Orthorhombic PtRh2Ga from first principles

This crystal was built from IrRh2Zn (Cmmm) by replacing Ir by Pt, then replacing Zn by Ga.

How was it computed?
Structure relaxed by r2SCAN in our DFT code. Relaxed separately: the hybrid HSE06 (our DFT code), PBEsol (our DFT code) and r2SCAN+SOC (our DFT code).

Computing times, on virtual CPUs of a shared Intel Xeon server
Method | k-points | One run
r2SCAN (our DFT code) | 8×8×14 | 2.5 min on 1 CPU
PBEsol (our DFT code) | 8×8×14 | 95 s on 1 CPU
MS-PBEl (VASP) | 8×8×14 | not given
r2SCAN+SOC (our DFT code) | 8×8×14 | 2.8 min on 2 CPUs
HSE06 (our DFT code) | 7×7×11 | 96 s on 4 CPUs
HSE03 (our DFT code) | 7×7×11 | 2.1 min on 4 CPUs
RPA@r2SCAN (VASP) | n/a | not given
PBEsol+DMFT (w2dynamics) | 16×10×10 | not given
One run is the wall time to compute the 4-atom cell from scratch, at fixed geometry with those k-points, plus any analysis of its bands, orbitals and charges, which differs between methods. The RPA's time for a cell covers about twenty starts of its program, on the primitive cell and several k-meshes, which count as one run. DMFT's k-points and times are for primitive cells, which can have fewer atoms, and one run covers its bands and all the iterations of its loop.

HSE06 tends to make a metal's bands too wide and its moments too large, so a GGA is often nearer to measurement. The density of states is a broadened average over interpolated bands, and can be 20% or more from the value at the Fermi level itself.

What does the calculation predict?
Property | Method and value
Formation energy (eV/atom) | r2SCAN gives −0.373, HSE06 gives −0.484, PBEsol gives −0.363, r2SCAN+SOC gives −0.369
Volume per atom (Å³) | r2SCAN gives 14.15, HSE06 gives 14.01, PBEsol gives 13.96, r2SCAN+SOC gives 14.15
Bulk modulus (GPa) | PBEsol gives 250
Density of states at E_F (states/eV per atom) | r2SCAN gives 0.74, HSE06 gives 0.57, PBEsol gives 0.76, r2SCAN+SOC gives 0.74
Shear modulus (GPa) | PBEsol gives 111
Debye temperature from elasticity (K) | PBEsol gives 389
Highest phonon at Γ (cm⁻¹) | r2SCAN gives 245, HSE06 gives 244, PBEsol gives 250

It has no band gap in r2SCAN, and the states at the Fermi level are mainly Rh d and Pt d. It has none in HSE06 or HSE03 either. Dynamical mean-field theory (PBEsol+DMFT in w2dynamics; U = 4.5 eV and J = 0.67 eV on Rh d) describes the paramagnet at 600 K. Such results depend on U and J. The paramagnet is a Fermi liquid. It has a mass enhancement of 1.1 and no large unscreened d moment.

What is known of its stability?
At 0 K, r2SCAN finds a vibration that is very soft or unstable, though HSE06 finds no imaginary vibration at the zone centre. The RPA's numerical error is about 5 meV per atom in a crystal with a clear gap and 15 in one without, or at times three times that, so it doesn't resolve smaller differences. In RPA@r2SCAN (VASP), at the r2SCAN geometry, this crystal's formation energy from the elements is −0.378 eV/atom.

Where are the atoms?
The crystal is orthorhombic (Cmmm). Its primitive cell in extended XYZ format, in Å:
4
Lattice="2.7881 -3.6464 0 2.7881 3.6464 0 0 0 2.784" pbc="T T T"
Ga 0 0 1.392
Rh 1.394 1.823 0
Rh 1.394 -1.823 0
Pt 2.788 0 1.392